Relaxed structures: YAgZrS4

In YAgZrS4, one S atom in 16 (next to 1 Ag, 2 Y and 1 Zr) was replaced by Cl, As or Se. All runs used one cell of 28 atoms, in which the atoms and the lattice relaxed.

YAgZrS4 (Imma), relaxed in r2SCAN+D3(BJ)-ATM:
{"group": "Imma", "cell": {"a": 7.585, "b": 7.863, "c": 10.97}, "sites": [["Ag", "4e", 0, 0.25, 0.629], ["S", "8h", 0, 0.025, 0.2488], ["S", "8i", 0.2435, 0.25, 0.0175], ["Y", "4a", 0, 0, 0], ["Zr", "4c", 0.25, 0.25, 0.25]]}

Cl substituting for S (next to 1 Ag, 2 Y and 1 Zr) in YAgZrS4 (Imma), 1 in 16, relaxed in r2SCAN:
28
Lattice="-7.5107 0 -0.0315 0 -7.9775 0 0.0456 0 11.0533" pbc="T T T"
Y -0.059 -7.921 0.002
Y -0.059 -4.045 0.002
Cl -5.668 -1.994 0.129
S -1.814 -1.994 0.186
Ag -3.806 -5.983 1.49
S -7.495 -3.781 2.689
S -7.495 -0.208 2.689
S -3.786 -3.778 2.776
Zr -1.886 -1.994 2.767
S -3.786 -0.211 2.776
Zr -5.64 -1.994 2.94
Ag -7.451 -5.983 3.992
S -1.908 -1.994 5.313
S -5.579 -1.994 5.385
Y -3.712 -7.952 5.515
Y -3.712 -4.015 5.515
S -5.564 -5.983 5.702
S -1.871 -5.983 5.703
Ag -0.06 -1.994 7.043
S -3.73 -7.768 8.238
S -3.73 -4.199 8.238
S 0.025 -7.789 8.34
Zr -5.62 -5.983 8.26
Zr -1.847 -5.983 8.257
S 0.025 -4.177 8.34
Ag -3.332 -1.994 9.294
S -5.658 -5.983 10.845
S -1.831 -5.983 10.859

Cl substituting for S (next to 1 Ag, 2 Y and 1 Zr) in YAgZrS4 (Imma), 1 in 16, relaxed in PBEsol:
28
Lattice="-7.4099 0 -0.0276 0 -7.8767 0 0.0399 0 10.8995" pbc="T T T"
Y -0.055 -7.823 0.003
Y -0.055 -3.992 0.003
Cl -5.579 -1.969 0.133
S -1.805 -1.969 0.174
Ag -3.748 -5.907 1.473
S -7.398 -3.751 2.671
S -3.737 -3.749 2.724
Zr -1.864 -1.969 2.73
S -7.398 -0.188 2.671
S -3.737 -0.19 2.724
Zr -5.566 -1.969 2.889
Ag -7.358 -5.907 3.936
S -5.519 -1.969 5.324
S -1.868 -1.969 5.253
Y -3.666 -7.853 5.439
Y -3.666 -3.962 5.439
S -5.509 -5.907 5.612
S -1.834 -5.907 5.612
Ag -0.052 -1.969 6.944
S -3.686 -7.682 8.139
Zr -5.55 -5.907 8.148
Zr -1.825 -5.907 8.145
S -3.686 -4.133 8.139
S 0.019 -7.708 8.211
S 0.019 -4.107 8.211
Ag -3.29 -1.969 9.161
S -5.57 -5.907 10.709
S -1.825 -5.907 10.719

Cl substituting for S (next to 1 Ag, 2 Y and 1 Zr) in YAgZrS4 (Imma), 1 in 16, relaxed in r2SCAN+D3(BJ)-ATM:
28
Lattice="-7.474 0 -0.033 0 -7.9494 0 0.0478 0 11.0038" pbc="T T T"
Y -0.056 -7.894 0.002
Y -0.056 -4.03 0.002
Cl -5.63 -1.987 0.122
S -1.809 -1.987 0.18
Ag -3.786 -5.962 1.495
S -7.457 -3.773 2.678
S -7.457 -0.202 2.678
S -3.766 -3.77 2.759
Zr -1.876 -1.987 2.754
S -3.766 -0.205 2.759
Zr -5.612 -1.987 2.922
Ag -7.414 -5.962 3.961
S -1.892 -1.987 5.294
S -5.555 -1.987 5.364
Y -3.692 -7.924 5.488
Y -3.692 -4 5.488
S -5.541 -5.962 5.669
S -1.854 -5.962 5.672
Ag -0.057 -1.987 7.02
S -3.713 -7.745 8.204
Zr -5.591 -5.962 8.22
Zr -1.837 -5.962 8.221
S -3.713 -4.18 8.204
S 0.025 -7.767 8.3
S 0.025 -4.157 8.3
Ag -3.323 -1.987 9.251
S -5.62 -5.962 10.799
S -1.824 -5.962 10.815

As substituting for S (next to 1 Ag, 2 Y and 1 Zr) in YAgZrS4 (Imma), 1 in 16, relaxed in r2SCAN:
28
Lattice="-7.5834 0 -0.003 0 -7.9175 0 0.0044 0 11.1041" pbc="T T T"
Y -0.039 -7.882 0
Y -0.039 -3.994 0
As -5.622 -1.979 0.158
S -1.839 -1.979 0.202
Ag -3.812 -5.938 1.443
S -0.019 -3.765 2.749
S -0.019 -0.194 2.749
S -3.78 -3.765 2.817
Zr -5.727 -1.979 2.801
Zr -1.918 -1.979 2.815
S -3.78 -0.194 2.817
Ag -7.577 -5.938 4.122
S -5.623 -1.979 5.39
S -1.939 -1.979 5.354
Y -3.796 -7.915 5.548
Y -3.796 -3.961 5.548
S -5.643 -5.938 5.762
S -1.942 -5.938 5.751
Ag -7.574 -1.979 6.992
S -3.783 -7.708 8.288
Zr -5.685 -5.938 8.322
Zr -1.886 -5.938 8.295
S -3.783 -4.168 8.288
S -0.001 -7.711 8.351
S -0.001 -4.165 8.351
Ag -3.709 -1.979 9.637
S -5.732 -5.938 10.887
S -1.881 -5.938 10.884

As substituting for S (next to 1 Ag, 2 Y and 1 Zr) in YAgZrS4 (Imma), 1 in 16, relaxed in PBEsol:
28
Lattice="-7.4783 0 0.0043 0 -7.8083 0 -0.0063 0 10.9565" pbc="T T T"
Y -0.037 -7.776 0.005
Y -0.037 -3.937 0.005
As -5.518 -1.952 0.154
S -1.837 -1.952 0.193
Ag -3.755 -5.856 1.435
S -0.026 -3.732 2.726
S -0.026 -0.172 2.726
S -3.736 -3.731 2.767
Zr -5.658 -1.952 2.775
Zr -1.898 -1.952 2.776
S -3.736 -0.173 2.767
Ag -0.002 -5.856 4.063
S -5.569 -1.952 5.335
S -1.904 -1.952 5.299
Y -3.749 -7.804 5.474
Y -3.749 -3.909 5.474
S -5.59 -5.856 5.678
S -1.902 -5.856 5.664
Ag -7.479 -1.952 6.914
S -7.482 -7.627 8.238
S -3.738 -7.616 8.19
Zr -5.613 -5.856 8.217
Zr -1.864 -5.856 8.191
S -7.482 -4.085 8.238
S -3.738 -4.097 8.19
Ag -3.653 -1.952 9.474
S -5.643 -5.856 10.763
S -1.88 -5.856 10.756

As substituting for S (next to 1 Ag, 2 Y and 1 Zr) in YAgZrS4 (Imma), 1 in 16, relaxed in r2SCAN+D3(BJ)-ATM:
28
Lattice="-7.5494 0 -0.0029 0 -7.8845 0 0.0043 0 11.056" pbc="T T T"
Y -0.037 -7.85 0.002
Y -0.037 -3.977 0.002
As -5.591 -1.971 0.151
S -1.837 -1.971 0.197
Ag -3.794 -5.913 1.443
S -0.018 -3.755 2.74
S -0.018 -0.187 2.74
S -3.762 -3.755 2.801
Zr -5.7 -1.971 2.788
Zr -1.909 -1.971 2.804
S -3.762 -0.188 2.801
Ag -7.543 -5.913 4.093
S -1.925 -1.971 5.337
S -5.604 -1.971 5.37
Y -3.78 -7.882 5.523
Y -3.78 -3.945 5.523
S -5.624 -5.913 5.731
S -1.927 -5.913 5.721
Ag -7.542 -1.971 6.973
S -3.767 -7.681 8.254
S -0.001 -7.685 8.314
Zr -5.666 -5.913 8.285
Zr -1.882 -5.913 8.26
S -3.767 -4.146 8.254
S -0.001 -4.142 8.314
Ag -3.686 -1.971 9.583
S -5.7 -5.913 10.844
S -1.878 -5.913 10.843

Se substituting for S (next to 1 Ag, 2 Y and 1 Zr) in YAgZrS4 (Imma), 1 in 16, relaxed in r2SCAN:
28
Lattice="-7.6327 0 -0.009 0 -7.9236 0 0.0131 0 11.041" pbc="T T T"
Y -0.041 -7.902 0.012
Y -0.041 -3.983 0.012
Se -5.701 -1.981 0.117
S -1.85 -1.981 0.223
Ag -3.849 -5.943 1.419
S -3.814 -3.757 2.787
S 0 -3.752 2.755
Zr -5.725 -1.981 2.792
Zr -1.908 -1.981 2.778
S -3.814 -0.205 2.787
S 0 -0.21 2.755
Ag -7.62 -5.943 4.098
S -5.661 -1.981 5.339
S -1.966 -1.981 5.334
Y -3.813 -7.919 5.519
Y -3.813 -3.967 5.519
S -5.665 -5.943 5.72
S -1.959 -5.943 5.709
Ag -0.004 -1.981 6.95
S -3.809 -7.701 8.25
S 0.001 -7.715 8.302
Zr -5.725 -5.943 8.281
Zr -1.896 -5.943 8.265
S -3.809 -4.184 8.25
S 0.001 -4.17 8.302
Ag -3.638 -1.981 9.491
S -5.792 -5.943 10.838
S -1.878 -5.943 10.83

Se substituting for S (next to 1 Ag, 2 Y and 1 Zr) in YAgZrS4 (Imma), 1 in 16, relaxed in PBEsol:
28
Lattice="-7.5331 0 -0.006 0 -7.8156 0 0.0088 0 10.8871" pbc="T T T"
Y -0.044 -7.793 0.015
Y -0.044 -3.931 0.015
Se -5.613 -1.954 0.101
S -1.843 -1.954 0.209
Ag -3.796 -5.862 1.407
S -3.768 -3.722 2.735
S -0.002 -3.717 2.731
Zr -1.885 -1.954 2.741
S -3.768 -0.186 2.735
S -0.002 -0.191 2.731
Zr -5.651 -1.954 2.754
Ag -7.522 -5.862 4.035
S -5.605 -1.954 5.281
S -1.926 -1.954 5.276
Y -3.766 -7.811 5.443
Y -3.766 -3.913 5.443
S -5.611 -5.862 5.629
S -1.919 -5.862 5.613
Ag -0.005 -1.954 6.859
S -3.762 -7.61 8.148
Zr -1.869 -5.862 8.149
S -3.762 -4.113 8.148
S 0 -7.629 8.176
Zr -5.651 -5.862 8.169
S 0 -4.095 8.176
Ag -3.59 -1.954 9.351
S -5.704 -5.862 10.707
S -1.877 -5.862 10.692

Se substituting for S (next to 1 Ag, 2 Y and 1 Zr) in YAgZrS4 (Imma), 1 in 16, relaxed in r2SCAN+D3(BJ)-ATM:
28
Lattice="-7.5991 0 -0.0095 0 -7.8906 0 0.0138 0 10.988" pbc="T T T"
Y -0.041 -7.869 0.012
Y -0.041 -3.967 0.012
Se -5.67 -1.973 0.108
S -1.846 -1.973 0.217
Ag -3.832 -5.918 1.422
S 0.001 -3.741 2.745
S 0.001 -0.204 2.745
S -3.797 -3.746 2.77
Zr -5.698 -1.973 2.776
Zr -1.899 -1.973 2.766
S -3.797 -0.199 2.77
Ag -7.586 -5.918 4.066
S -5.642 -1.973 5.318
S -1.952 -1.973 5.315
Y -3.796 -7.886 5.492
Y -3.796 -3.95 5.492
S -5.646 -5.918 5.686
S -1.945 -5.918 5.675
Ag -0.003 -1.973 6.926
S -3.794 -7.673 8.214
Zr -5.701 -5.918 8.241
Zr -1.888 -5.918 8.226
S -3.794 -4.162 8.214
S 0.001 -7.689 8.259
S 0.001 -4.147 8.259
Ag -3.615 -1.973 9.434
S -5.761 -5.918 10.792
S -1.875 -5.918 10.785
